Relaxed structures: Si3Ge

In Si3Ge, one Si atom in 24 (next to 2 Ge and 2 Si) was replaced by As or Bi. All runs used one cell of 32 atoms, in which the atoms and the lattice relaxed.

As substituting for Si (next to 2 Ge and 2 Si) in Si3Ge (P-4m2), 1 in 24, relaxed in PBEsol (GPAW):
{"group": "Fmm2", "cell": {"a": 15.538, "b": 15.542, "c": 11.018}, "sites": [["As", "4a", 0, 0, 0.253], ["Ge", "8d", 0.1251, 0, 0.6254], ["Ge", "8d", 0.1299, 0, 0.1202], ["Ge", "16e", 0.1251, 0.2497, 0.625], ["Si", "4a", 0, 0, 0.7534], ["Si", "8b", 0.25, 0.25, 0.2531], ["Si", "8c", 0, 0.1252, 0.8746], ["Si", "8c", 0, 0.1283, 0.3789], ["Si", "8c", 0, 0.2496, 0.752], ["Si", "8d", 0.2492, 0, 0.7553], ["Si", "16e", 0.1246, 0.1265, 0.9959], ["Si", "16e", 0.1259, 0.1245, 0.4975], ["Si", "16e", 0.2499, 0.1253, 0.8752]]}

Bi substituting for Si (next to 2 Ge and 2 Si) in Si3Ge (P-4m2), 1 in 24, relaxed in PBEsol (GPAW):
{"group": "Fmm2", "cell": {"a": 15.635, "b": 15.649, "c": 11.086}, "sites": [["Bi", "4a", 0, 0, 0.2521], ["Ge", "8d", 0.1235, 0, 0.6252], ["Ge", "8d", 0.1397, 0, 0.1102], ["Ge", "16e", 0.1259, 0.2493, 0.1267], ["Si", "4a", 0, 0, 0.7534], ["Si", "8b", 0.25, 0.25, 0.2534], ["Si", "8c", 0, 0.1234, 0.8748], ["Si", "8c", 0, 0.1389, 0.3888], ["Si", "8c", 0, 0.2465, 0.7522], ["Si", "8d", 0.2467, 0, 0.7548], ["Si", "16e", 0.126, 0.1276, 0.9933], ["Si", "16e", 0.1271, 0.1262, 0.5003], ["Si", "16e", 0.2493, 0.1259, 0.3737]]}
